Relaxed structures: Pd3NiSe8

In Pd3NiSe8, one Se atom in 24 (site 2 of 3) was replaced by S or Cl. All runs used one cell of 36 atoms, in which the atoms and the lattice relaxed.

Pd3NiSe8 (C2/m), relaxed in rVV10:
{"group": "C2/m", "cell": {"a": 9.936, "b": 7.572, "c": 8.224, "beta": 127.12}, "sites": [["Ni", "2a", 0, 0, 0], ["Pd", "2b", 0, 0.5, 0], ["Pd", "4f", 0.25, 0.25, 0.5], ["Se", "4i", 0.1984, 0, 0.6672], ["Se", "4i", 0.2108, 0.5, 0.6809], ["Se", "8j", 0.0497, 0.2399, 0.8403]]}

Pd3NiSe8 (C2/m), relaxed in r2SCAN+rVV10:
{"group": "C2/m", "cell": {"a": 9.828, "b": 7.405, "c": 8.059, "beta": 127.3}, "sites": [["Ni", "2a", 0, 0, 0], ["Pd", "2b", 0, 0.5, 0], ["Pd", "4f", 0.25, 0.25, 0.5], ["Se", "4i", 0.2001, 0, 0.6688], ["Se", "4i", 0.2123, 0.5, 0.6816], ["Se", "8j", 0.0479, 0.2399, 0.8388]]}

Pd3NiSe8 (C2/m), relaxed in HSE06+D3(BJ):
{"group": "C2/m", "cell": {"a": 9.34, "b": 7.337, "c": 7.869, "beta": 126.24}, "sites": [["Ni", "2a", 0, 0, 0], ["Pd", "2b", 0, 0.5, 0], ["Pd", "4f", 0.25, 0.25, 0.5], ["Se", "4i", 0.1955, 0, 0.668], ["Se", "4i", 0.2077, 0.5, 0.681], ["Se", "8j", 0.0526, 0.24, 0.8398]]}

S substituting for Se (site 2 of 3) in Pd3NiSe8 (C2/m), 1 in 24, relaxed in r2SCAN+D3(BJ):
36
Lattice="-4.9214 0 -6.3789 4.8566 0 -6.3956 -4.889 -11.0769 0.0084" pbc="T T T"
Ni -0.065 0 -12.726
Se -1.347 -1.787 -11.755
S 1.076 0 -10.752
Se -3.615 -7.402 -10.654
Pd -4.935 -9.267 -9.598
Pd -4.93 -5.549 -9.577
Pd -0.046 -1.809 -9.606
Se -1.359 -7.376 -8.509
Se -1.383 0 -8.497
Se -6.17 -7.419 -8.432
Se -1.281 -3.658 -8.44
Se -3.653 -9.174 -7.419
Se -3.665 -5.624 -7.405
Se 1.224 -5.453 -7.413
Se 1.236 -1.903 -7.428
Se -3.654 -1.769 -7.381
Ni -4.914 -7.399 -6.383
Pd -0.032 -7.379 -6.388
Pd -4.921 -3.698 -6.379
Ni -0.025 -3.678 -6.391
Pd -0.034 0 -6.387
Se -1.315 -9.29 -5.368
Se -6.177 -5.622 -5.356
Se -1.288 -5.455 -5.364
Se -1.285 -1.923 -5.356
Se -6.174 -9.154 -5.348
Se 1.247 -3.69 -4.351
Se -3.642 -7.387 -4.342
Se -3.583 -3.675 -4.266
Se 1.294 0 -4.262
Pd -4.899 -9.23 -3.172
Pd -4.897 -5.528 -3.19
Pd -0.01 -1.847 -3.18
Se -1.326 -3.701 -2.122
Se -1.251 0 -1.999
Se -3.622 -9.308 -0.994

S substituting for Se (site 2 of 3) in Pd3NiSe8 (C2/m), 1 in 24, relaxed in rVV10:
36
Lattice="-4.9952 0 -6.5264 4.9406 0 -6.552 -4.9679 -11.3355 0.0128" pbc="T T T"
Ni -0.051 0 -13.024
Se -1.365 -1.831 -12.039
S 1.103 0 -11.012
Se -3.658 -7.575 -10.902
Pd -5.003 -9.487 -9.824
Pd -5.001 -5.68 -9.801
Pd -0.035 -1.849 -9.837
Se -1.378 -7.547 -8.714
Se -1.401 0 -8.701
Se -6.267 -7.597 -8.63
Se -1.299 -3.739 -8.643
Se -3.697 -9.391 -7.588
Se -3.714 -5.759 -7.574
Se 1.254 -5.577 -7.587
Se 1.271 -1.944 -7.601
Se -3.698 -1.813 -7.55
Ni -4.988 -7.575 -6.531
Pd -0.027 -7.55 -6.54
Pd -4.995 -3.786 -6.527
Ni -0.02 -3.761 -6.543
Pd -0.031 0 -6.538
Se -1.338 -9.504 -5.499
Se -6.277 -9.368 -5.474
Se -6.279 -5.754 -5.482
Se -1.311 -5.582 -5.495
Se -1.309 -1.968 -5.487
Se 1.276 -3.775 -4.454
Se -3.692 -7.561 -4.441
Se -3.631 -3.761 -4.363
Se 1.32 0 -4.36
Pd -4.974 -5.656 -3.262
Pd -0.01 -1.89 -3.255
Pd -4.978 -9.446 -3.242
Se -1.351 -3.789 -2.175
Se -1.273 0 -2.038
Se -3.671 -9.523 -1.01

S substituting for Se (site 2 of 3) in Pd3NiSe8 (C2/m), 1 in 24, relaxed in r2SCAN+rVV10:
36
Lattice="-4.9381 0 -6.3845 4.8757 0 -6.4032 -4.9069 -11.0865 0.0093" pbc="T T T"
Ni -0.064 0 -12.74
Se -1.347 -1.789 -11.768
S 1.08 0 -10.763
Se -3.63 -7.409 -10.663
Pd -4.952 -9.275 -9.607
Pd -4.946 -5.554 -9.586
Pd -0.045 -1.811 -9.616
Se -1.358 -7.382 -8.519
Se -1.383 0 -8.507
Se -6.189 -7.424 -8.44
Se -1.282 -3.662 -8.449
Se -3.668 -9.182 -7.426
Se -3.68 -5.628 -7.412
Se 1.227 -5.458 -7.421
Se 1.239 -1.904 -7.435
Se -3.67 -1.771 -7.388
Ni -4.93 -7.406 -6.388
Pd -0.031 -7.386 -6.394
Pd -4.938 -3.701 -6.385
Ni -0.023 -3.681 -6.398
Pd -0.033 0 -6.393
Se -1.316 -9.298 -5.374
Se -6.192 -9.163 -5.352
Se -6.195 -5.626 -5.361
Se -1.288 -5.46 -5.37
Se -1.285 -1.923 -5.361
Se 1.25 -3.693 -4.354
Se -3.657 -7.393 -4.345
Se -3.599 -3.678 -4.269
Se 1.297 0 -4.266
Pd -4.916 -9.238 -3.174
Pd -4.915 -5.532 -3.192
Pd -0.009 -1.849 -3.184
Se -1.327 -3.704 -2.125
Se -1.253 0 -2.003
Se -3.639 -9.315 -0.994

S substituting for Se (site 2 of 3) in Pd3NiSe8 (C2/m), 1 in 24, relaxed in HSE06+D3(BJ):
36
Lattice="-4.7057 0 -6.3236 4.6367 0 -6.3348 -4.6712 -10.9843 0.0056" pbc="T T T"
Ni -0.063 0 -12.607
Se -1.323 -1.774 -11.646
S 1.07 0 -10.651
Se -3.425 -7.337 -10.561
Pd -4.714 -9.193 -9.514
Pd -4.719 -5.504 -9.492
Pd -0.043 -1.792 -9.52
Se -5.935 -7.364 -8.363
Se -1.339 -7.316 -8.431
Se -1.264 -3.62 -8.368
Se -1.359 0 -8.419
Se -3.46 -9.097 -7.355
Se 1.211 -1.887 -7.361
Se -3.476 -5.576 -7.342
Se 1.195 -5.408 -7.348
Se -3.461 -1.758 -7.32
Ni -4.701 -7.337 -6.329
Pd -0.035 -7.316 -6.33
Pd -4.706 -3.669 -6.324
Ni -0.03 -3.647 -6.335
Pd -0.037 0 -6.329
Se -1.289 -9.211 -5.317
Se -5.937 -9.078 -5.302
Se -5.942 -5.573 -5.307
Se -1.271 -5.412 -5.313
Se -1.265 -1.906 -5.308
Se -3.451 -7.325 -4.306
Se 1.221 -3.66 -4.312
Se -3.391 -3.648 -4.232
Se 1.266 0 -4.224
Pd -4.684 -5.481 -3.163
Pd -0.013 -1.831 -3.151
Pd -4.684 -9.153 -3.146
Se -1.305 -3.668 -2.102
Se -1.23 0 -1.973
Se -3.426 -9.226 -0.991

Cl substituting for Se (site 2 of 3) in Pd3NiSe8 (C2/m), 1 in 24, relaxed in r2SCAN+D3(BJ):
36
Lattice="-4.9481 0 -6.3788 4.899 0 -6.4073 -4.9235 -11.0756 0.0143" pbc="T T T"
Se -1.348 -1.775 -11.764
Cl 1.274 0 -10.735
Se -3.664 -7.4 -10.648
Pd -4.994 -9.214 -9.557
Pd -0.041 -5.535 -9.594
Pd -0.07 -1.861 -9.571
Se -1.356 -7.383 -8.523
Se -1.383 0 -8.502
Se -6.218 -7.388 -8.41
Se -1.294 -3.688 -8.425
Se -3.689 -9.149 -7.424
Se -3.657 -5.585 -7.412
Se 1.266 -5.491 -7.427
Se 1.234 -1.927 -7.439
Se -3.703 -1.765 -7.382
Ni -4.928 -7.375 -6.382
Pd -0.038 -7.388 -6.393
Pd -4.962 -3.688 -6.379
Ni -0.004 -3.7 -6.396
Pd -0.016 0 -6.4
Ni 4.884 0 -6.412
Se -1.323 -9.301 -5.371
Se -6.17 -9.129 -5.365
Se -6.217 -5.616 -5.359
Se -1.293 -5.459 -5.374
Se -1.246 -1.946 -5.38
Se 1.249 -3.704 -4.354
Se -3.674 -7.371 -4.339
Se -3.639 -3.675 -4.255
Se 1.328 0 -4.277
Pd -4.927 -9.229 -3.183
Pd -0.016 -5.54 -3.201
Pd -0.003 -1.846 -3.197
Se -1.331 -3.693 -2.13
Se -1.245 0 -2.015
Se -3.678 -9.311 -0.989

Cl substituting for Se (site 2 of 3) in Pd3NiSe8 (C2/m), 1 in 24, relaxed in rVV10:
36
Lattice="-5.0104 0 -6.5274 4.9685 0 -6.5627 -4.9895 -11.3394 0.0176" pbc="T T T"
Se -1.357 -1.812 -12.044
Cl 1.321 0 -10.978
Se -3.692 -7.575 -10.898
Pd -5.047 -9.435 -9.781
Pd -0.058 -1.904 -9.799
Se -1.379 -7.56 -8.725
Se -1.4 0 -8.709
Se -6.302 -7.564 -8.613
Se -1.313 -3.776 -8.631
Se -3.723 -9.368 -7.59
Se -3.7 -5.721 -7.582
Se 1.289 -5.618 -7.6
Se 1.267 -1.971 -7.608
Se -3.735 -1.805 -7.553
Pd -0.019 0 -6.551
Ni 4.956 0 -6.573
Ni -4.994 -7.553 -6.531
Pd -0.033 -7.565 -6.545
Pd -5.022 -3.774 -6.527
Ni -0.005 -3.787 -6.549
Se -1.336 -9.527 -5.499
Se -6.266 -9.344 -5.496
Se -6.306 -5.747 -5.487
Se -1.317 -5.593 -5.505
Se -1.277 -1.996 -5.513
Se 1.274 -3.789 -4.457
Se -3.716 -7.55 -4.44
Se -3.671 -3.764 -4.353
Se 1.346 0 -4.377
Pd -4.998 -9.45 -3.255
Pd -5.004 -5.668 -3.261
Pd -0.014 -5.672 -3.278
Pd -0.008 -1.889 -3.273
Se -1.358 -3.779 -2.18
Se -1.276 0 -2.064
Se -3.714 -9.534 -1.008

Cl substituting for Se (site 2 of 3) in Pd3NiSe8 (C2/m), 1 in 24, relaxed in r2SCAN+rVV10:
36
Lattice="-4.9663 0 -6.3841 4.9176 0 -6.4131 -4.9419 -11.085 0.0145" pbc="T T T"
Se -1.348 -1.777 -11.774
Se -3.68 -7.406 -10.657
Cl 1.277 0 -10.744
Pd -5.011 -9.223 -9.565
Pd -0.041 -5.54 -9.602
Pd -0.069 -1.862 -9.58
Se -1.357 -7.39 -8.531
Se -1.384 0 -8.509
Se -6.238 -7.395 -8.419
Se -1.296 -3.69 -8.434
Se -3.705 -9.157 -7.43
Se -3.676 -5.59 -7.419
Se 1.266 -5.495 -7.434
Se 1.236 -1.928 -7.445
Se -3.718 -1.767 -7.39
Ni -4.946 -7.382 -6.387
Pd -0.038 -7.394 -6.399
Pd -4.98 -3.691 -6.384
Ni -0.005 -3.703 -6.401
Pd -0.016 0 -6.405
Ni 4.903 0 -6.419
Se -1.324 -9.308 -5.375
Se -6.19 -9.138 -5.369
Se -6.236 -5.62 -5.363
Se -1.294 -5.464 -5.378
Se -1.248 -1.947 -5.384
Se 1.251 -3.707 -4.357
Se -3.69 -7.378 -4.342
Se -3.656 -3.679 -4.258
Se 1.329 0 -4.28
Pd -4.945 -9.237 -3.185
Pd -0.017 -5.545 -3.203
Pd -0.003 -1.848 -3.2
Se -1.333 -3.695 -2.132
Se -1.248 0 -2.018
Se -3.694 -9.318 -0.991

Cl substituting for Se (site 2 of 3) in Pd3NiSe8 (C2/m), 1 in 24, relaxed in HSE06+D3(BJ):
36
Lattice="-4.7264 0 -6.3289 4.6754 0 -6.3541 -4.7009 -10.9847 0.0126" pbc="T T T"
Ni -0.047 0 -12.673
Se -1.327 -1.762 -11.664
Cl 1.268 0 -10.667
Se -3.473 -7.339 -10.56
Pd -4.775 -9.137 -9.482
Pd -0.042 -5.493 -9.515
Pd -0.074 -1.847 -9.495
Se -1.335 -7.326 -8.453
Se -1.358 0 -8.441
Se -5.984 -7.31 -8.333
Se -1.283 -3.674 -8.345
Se -3.507 -9.068 -7.37
Se -3.439 -5.523 -7.361
Se 1.262 -5.462 -7.374
Se 1.193 -1.917 -7.383
Se -3.506 -1.757 -7.33
Pd -0.026 0 -6.35
Ni -4.706 -7.305 -6.33
Pd -0.038 -7.33 -6.341
Pd -4.739 -3.654 -6.329
Ni -0.005 -3.68 -6.343
Se -1.301 -9.223 -5.322
Se -5.925 -9.047 -5.325
Se -5.97 -5.561 -5.313
Se -1.269 -5.424 -5.326
Se -1.224 -1.938 -5.338
Se -3.478 -7.31 -4.311
Se 1.223 -3.675 -4.324
Se 1.303 0 -4.252
Se -3.448 -3.645 -4.218
Pd -4.706 -9.154 -3.161
Pd -0.017 -5.491 -3.173
Pd -0.005 -1.831 -3.174
Se -1.31 -3.659 -2.112
Se -1.207 0 -1.98
Se -3.48 -9.228 -0.989
